Relaxed structures: ScNbCS

In ScNbCS, every Sc atom was replaced by Ga, Y or In. Each began in the structure of ScNbCS, and the atoms and the lattice relaxed within its symmetry.

GaNbCS (R3m), relaxed in PBEsol (VASP):
{"group": "R3m", "cell": {"a": 3.181, "c": 18.333}, "sites": [["C", "3a", 0, 0, 0.495], ["Ga", "3a", 0, 0, 0.7755], ["Nb", "3a", 0, 0, 0.2362], ["S", "3a", 0, 0, 0.9934]]}

YNbCS (R3m), relaxed in PBEsol (VASP):
{"group": "R3m", "cell": {"a": 3.414, "c": 18.302}, "sites": [["C", "3a", 0, 0, 0.4903], ["Nb", "3a", 0, 0, 0.7667], ["S", "3a", 0, 0, 0.0092], ["Y", "3a", 0, 0, 0.2338]]}

InNbCS (R3m), relaxed in PBEsol (VASP):
{"group": "R3m", "cell": {"a": 3.283, "c": 21.565}, "sites": [["C", "3a", 0, 0, 0.4812], ["In", "3a", 0, 0, 0.2284], ["Nb", "3a", 0, 0, 0.7665], ["S", "3a", 0, 0, 0.0239]]}

YNbCS (R3m), held on the lattice of ScNbCS, relaxed in r2SCAN (VASP):
{"group": "R3m", "cell": {"a": 3.347, "c": 17.796}, "sites": [["C", "3a", 0, 0, 0.491], ["Nb", "3a", 0, 0, 0.7657], ["S", "3a", 0, 0, 0.0082], ["Y", "3a", 0, 0, 0.2352]]}

YNbCS (R3m), held on the lattice of ScNbCS, relaxed in PBEsol (VASP):
{"group": "R3m", "cell": {"a": 3.308, "c": 17.657}, "sites": [["C", "3a", 0, 0, 0.5086], ["Nb", "3a", 0, 0, 0.2351], ["S", "3a", 0, 0, 0.9918], ["Y", "3a", 0, 0, 0.7645]]}
